Monoclinic Na7Mn2Sb5 from first principles

The starting structure is that of Na7Al2Sb5 (P21/m), with Al replaced by Mn.

Method
VASP relaxed the atoms and the lattice in PBE, with PBE PAW potentials (Na_pv, Mn_pv, Sb), a 520 eV cutoff, Gaussian smearing of 0.1 eV and 4×2×4 k-points along the computed cell's own vectors. The spins are collinear and spin–orbit coupling is left out, so no moment has an orbital part. An atom's moment is the part within a sphere round it, so the atoms' moments needn't add up to the cell's. In a test, such moments on V to Ni lay typically 0.2 to 0.4 μB from measured ordered moments. In a test, a search of spin orders like the one below ended with antiparallel spins for three in four known antiferromagnets, and with parallel ones for seven in eight ferromagnets.

Computing times, on virtual CPUs of a shared server
Method | k-points | Work | Runs | Total CPU time
PBE (VASP) | 4×2×4 | 1 cell of 28 atoms, relaxed | 9 | 12 h
A total includes any relaxation, mostly from another method's geometry, and further runs for band edges, spin states, other properties or references, whose cells and meshes can differ.

The PBE formation energy is against the pure elements, each relaxed by the same method, and has no fitted corrections. In a test on known compounds, such values lay typically 0.05 eV per atom from measured enthalpies, and over 0.18 in one case of ten. It doesn't show whether the crystal is stable against other compounds.

Structure
The crystal is monoclinic (P21/m). Its 28-atom cell in extended XYZ format, in Å:
28
Lattice="7.2318 0 0.0243 0 14.0534 0 -3.5799 0 7.4154" pbc="T T T"
Na 4.368 3.513 4.511
Na 4.521 12.886 4.462
Na 1.091 13.062 0.925
Na 2.56 6.035 6.515
Na -0.716 10.54 2.928
Na 0.638 3.513 5.376
Na 2.288 10.54 6.481
Na 1.364 3.513 0.958
Na -0.869 1.168 2.978
Na 2.56 0.992 6.515
Na -0.869 5.859 2.978
Na 3.014 10.54 2.064
Na 1.091 8.018 0.925
Na 4.521 8.194 4.462
Mn 3.669 1.155 1.06
Mn -0.017 8.181 6.38
Mn -0.017 12.899 6.38
Mn 3.669 5.872 1.06
Sb 2.319 1.326 3.349
Sb 5.007 12.899 1.22
Sb -1.355 5.872 6.22
Sb -1.355 1.154 6.22
Sb 1.333 12.728 4.09
Sb 2.319 5.701 3.349
Sb 1.333 8.352 4.09
Sb 5.034 3.513 1.163
Sb -1.382 10.54 6.277
Sb 5.007 8.181 1.22

Spin moments in μB, in the same order of atoms:
PBE: 0.00 0.00 0.00 0.00 0.00 0.00 0.00 0.00 0.00 0.00 0.00 0.00 0.00 0.00 3.51 3.51 −3.51 −3.51 −0.07 0.01 0.01 −0.01 0.07 0.07 −0.07 0.00 0.00 −0.01

Results
Property | Method and value
Net spin moment of the 28-atom cell | PBE gives 0.00 μB
Formation energy | PBE gives −0.263 eV/atom
Volume | PBE gives 26.96 Å³ per atom

In PBE the state given has antiparallel spins that cancel, and no gap or one of under 0.1 eV. Its spins started with sizes of 4 μB on Mn. The crystal was first relaxed from a start with parallel spins, and two other patterns of signs were then tried at that geometry. The lower lay 6 meV per atom of Mn below the first state, so it was relaxed in its turn and is the one given. The first had parallel spins, with a net moment of 16.00 μB for this cell. So small a difference leaves the true order open. The relaxation kept the symmetry of the atoms and their starting spins. Any distortions of under 0.02 Å were then averaged out.